Computed properties of Ba3La4S9 (R3)

Ba3La4S9 was modelled from Ba3La4O9 (R3) by replacing O by S.

r2SCAN: meta-GGA DFT (our DFT code), gave the structure
HSE06: hybrid DFT (our DFT code), at the r2SCAN geometry
PBEsol: plane-wave DFT (our DFT code), relaxed for itself

Computing times, on virtual CPUs of a shared AMD EPYC server
Method | k-points | One run
r2SCAN (our DFT code) | 4×4×4 | 2.1 min on 1 CPU
PBEsol (our DFT code) | 4×4×4 | 80 s on 1 CPU
TASK (VASP) | 4×4×4 | not given
r2SCAN+D3(BJ)-ATM (our DFT code) | 4×4×4 | 79 s on 1 CPU
HSE06 (our DFT code) | 2×2×2 | 78 s on 1 CPU
One run is the wall time to compute the 16-atom cell from scratch, at fixed geometry with those k-points, plus any analysis of its bands, orbitals and charges, which differs between methods.

The formation energy's elemental references include the S8 molecule.

Property | Method and value
Band gap (eV) | r2SCAN gives 2.81, HSE06 gives 3.36, PBEsol gives 2.30
Formation energy (eV/atom) | r2SCAN gives −2.432, PBEsol gives −2.125
Volume per atom (Å³) | r2SCAN gives 32.32, PBEsol gives 31.05
Mean static permittivity | r2SCAN gives 14.2, PBEsol gives 15.0
Bulk modulus (GPa) | PBEsol gives 51
Harmonic-mean electron mass (m_e) | r2SCAN gives 1.347, PBEsol gives 1.174

In r2SCAN the gap is direct; the valence edge is mainly S p; the conduction edge is mainly La d.

At 0 K, r2SCAN finds no imaginary vibration at the zone centre.

The crystal is trigonal (R3). Its primitive cell in extended XYZ format, in Å:
16
Lattice="3.7365 6.4718 0 -3.7365 6.4718 0 0 -4.3145 10.694" pbc="T T T"
S 0.825 2.264 9.611
S -2.189 4.625 9.611
S 1.364 6.055 9.611
S -1.466 6.912 2.55
S 2.983 4.286 2.55
S -1.516 1.746 2.55
S -2.239 4.808 5.972
S 1.547 6.007 5.972
S 0.693 2.129 5.972
Ba 0 0 0.159
Ba 0 8.629 4.958
Ba 0 4.315 3.448
La 0 8.629 0.835
La 0 4.315 7.695
La 0 0 8.11
La 0 0 4.177

Ba has 6 S at 3.11 to 3.41 Å; La has 6 S at 2.83 to 3.10 Å.